Computed properties of BaFeGa2Ge (P4/mmm)

This crystal was modelled from BaMnGa2Ge (P4/mmm) by replacing Mn by Fe.

Structure relaxed by r2SCAN in our DFT code. Relaxed separately: the hybrid HSE06 (our DFT code), PBEsol (our DFT code) and the machine-learned potential PET-OMat-S.

Computing times, on virtual CPUs of a shared AMD EPYC server
Method | k-points | One run
r2SCAN (our DFT code) | 8×8×8 | 54 s on 1 CPU
PBEsol (our DFT code) | 8×8×8 | 34 s on 1 CPU
r2SCAN+rVV10 (our DFT code) | 8×8×8 | 72 s on 2 CPUs
mTASK (VASP) | 8×8×8 | not given
HSE06 (our DFT code) | 7×7×7 | 40 s on 4 CPUs
HISS (our DFT code) | 7×7×7 | 39 s on 4 CPUs
PET-OMat-S | n/a | under 1 s on 1 CPU
One run is the wall time to compute the 5-atom cell from scratch, at fixed geometry with those k-points, plus any analysis of its bands, orbitals and charges, which differs between methods.

The properties listed below are for a state with no moment on Fe. HSE06 tends to make a metal's bands too wide and its moments too large, so a GGA is often nearer to measurement. The density of states is a broadened average over interpolated bands, and can be 20% or more from the value at the Fermi level itself.

Property | Method and value
Formation energy (eV/atom) | r2SCAN gives −0.197, HSE06 gives −0.018, PBEsol gives −0.366, PET-OMat-S gives −0.291
Volume per atom (Å³) | r2SCAN gives 20.45, HSE06 gives 20.11, PBEsol gives 19.86, PET-OMat-S gives 21.07
Bulk modulus (GPa) | HSE06 gives 79, PBEsol gives 82, PET-OMat-S gives 71
Density of states at E_F (states/eV per atom) | r2SCAN gives 0.48, HSE06 gives 0.33, PBEsol gives 0.47
Shear modulus (GPa) | HSE06 gives 48, PBEsol gives 54, PET-OMat-S gives 47
Debye temperature from elasticity (K) | HSE06 gives 325, PBEsol gives 345, PET-OMat-S gives 324

It has no band gap in r2SCAN. It has none in HSE06 or HISS either.

At 0 K, r2SCAN finds no imaginary vibration at the zone centre, though PET-OMat-S finds a vibration that is very soft or unstable.

data_BaFeGa2Ge
_symmetry_space_group_name_H-M 'P4/mmm'
_symmetry_Int_Tables_number 123
_cell_length_a 4.698
_cell_length_b 4.698
_cell_length_c 4.632
_cell_angle_alpha 90
_cell_angle_beta 90
_cell_angle_gamma 90
loop_
_atom_site_label
_atom_site_fract_x
_atom_site_fract_y
_atom_site_fract_z
Fe1 0.5 0.5 0.5
Ga1 0 0.5 0.5
Ge1 0.5 0.5 0
Ba1 0 0 0